Computed properties of Nb5MnIr4 (P4/mmm)

This crystal was derived from Ti5MnRh4 (P4/mmm) by replacing Ti by Nb, then replacing Rh by Ir.

Method
The geometry is from r2SCAN (our DFT code, 500 eV cutoff) under symmetry constraints. Values from the hybrid HSE06 (our DFT code), PBEsol (our DFT code) and the machine-learned potential PET-OMat-S follow a separate relaxation.

Computing times, on virtual CPUs of a shared AMD EPYC server
Method | k-points | One run
r2SCAN (our DFT code) | 10×10×2 | 53 s on 1 CPU
r2SCAN (GPAW) | 10×10×2 | not given
PBEsol (our DFT code) | 10×10×2 | 36 s on 1 CPU
r2SCAN (our DFT code, second run) | 10×10×2 | 61 s on 2 CPUs
HSE06 (our DFT code) | 10×10×2 | 64 s on 6 CPUs
HISS (our DFT code) | 10×10×2 | 73 s on 6 CPUs
PET-OMat-S | n/a | under 1 s on 1 CPU
One run is the wall time to compute the 10-atom cell from scratch, at fixed geometry with those k-points, plus any analysis of its bands, orbitals and charges, which differs between methods.

The properties listed below are for a state with no moment on Mn. The formation energy's elemental references include antiferromagnetic fcc Mn. HSE06 tends to make a metal's bands too wide and its moments too large, so a GGA is often nearer to measurement. The density of states is a broadened average over interpolated bands, and can be 20% or more from the value at the Fermi level itself.

Structure
data_Nb5MnIr4
_symmetry_space_group_name_H-M 'P4/mmm'
_symmetry_Int_Tables_number 123
_cell_length_a 2.912
_cell_length_b 2.912
_cell_length_c 18.361
_cell_angle_alpha 90
_cell_angle_beta 90
_cell_angle_gamma 90
loop_
_atom_site_label
_atom_site_fract_x
_atom_site_fract_y
_atom_site_fract_z
Nb1 0 0 0
Nb2 0 0 0.2072
Nb3 0 0 0.414
Mn1 0.5 0.5 0.5
Ir1 0.5 0.5 0.103
Ir2 0.5 0.5 0.3136

Stability
At 0 K, PBEsol finds it unstable against strain.

Properties
Method | Formation energy (eV/atom) | Volume per atom (Å³) | Density of states at E_F (states/eV per atom)
r2SCAN | −0.418 | 15.57 | 0.70
HSE06 | −0.363 | 15.41 | 0.51
PBEsol | −0.407 | 15.26 | 0.79
PET-OMat-S | −0.393 | 15.88 | n/a

It has no band gap in r2SCAN, and the states at the Fermi level are mainly Nb d and Ir d. It has none in HSE06 or HISS either.